Relaxed structures: Hf3ZrO8

One point defect at a time was put into Hf3ZrO8: O vacancy (site 2 of 6); Hf vacancy (site 1 of 2). The perfect cell has 24 atoms. Its lattice was held, and the atoms relaxed.

A neutral O vacancy (site 2 of 6) in Hf3ZrO8 (Pmm2), 24-atom cell, relaxed in PBEsol (VASP):
23
Lattice="-3.5611 0 -5.1423 3.5611 0 -5.1423 0 -7.1206 0" pbc="T T T"
O -0.012 -5.32 -9.242
O -0.012 -1.8 -9.242
Hf -1.781 -5.356 -7.705
Hf -1.781 -1.765 -7.705
O 0.024 -5.402 -6.677
O 0.024 -1.719 -6.677
O -1.781 -3.56 -6.203
O 1.781 -3.56 -6.203
O -1.781 0 -6.177
Zr 0.065 0 -5.166
Zr 3.496 0 -5.166
Hf 0.01 -3.56 -5.132
Hf 3.551 -3.56 -5.132
O 0.012 -5.32 -4.099
O 0.012 -1.8 -4.099
O -1.781 -3.56 -3.654
O 1.781 -3.56 -3.603
O 1.781 0 -3.646
O -1.781 0 -3.453
Hf -1.781 -5.313 -2.586
Hf -1.781 -1.808 -2.586
O -0.024 -5.402 -1.534
O -0.024 -1.719 -1.534

A neutral Hf vacancy (site 1 of 2) in Hf3ZrO8 (Pmm2), 24-atom cell, relaxed in PBEsol (VASP):
23
Lattice="-3.5611 0 -5.1423 3.5611 0 -5.1423 0 -7.1206 0" pbc="T T T"
O -0.127 -5.318 -9.058
O -0.033 -1.8 -9.003
Hf -1.781 -5.348 -7.693
Hf -1.781 -1.774 -7.709
Hf 1.781 -1.795 -7.69
O -1.781 -3.533 -6.454
O -0.036 -1.797 -6.472
O -1.781 -0.022 -6.466
O -0.129 -5.324 -6.361
O 1.781 -3.439 -6.311
O 1.781 -0.143 -6.327
Hf 0.001 -3.618 -5.151
Zr 0.004 -7.047 -5.146
Zr 3.557 -7.047 -5.146
O -1.781 -3.444 -3.957
O 0.127 -5.318 -3.916
O 0.033 -1.8 -3.861
O -1.781 -0.136 -3.932
O 1.781 -3.537 -3.827
O 1.781 -0.014 -3.806
O 0.036 -1.797 -1.329
O 0.129 -5.324 -1.219
Hf -0.001 -3.618 -0.008
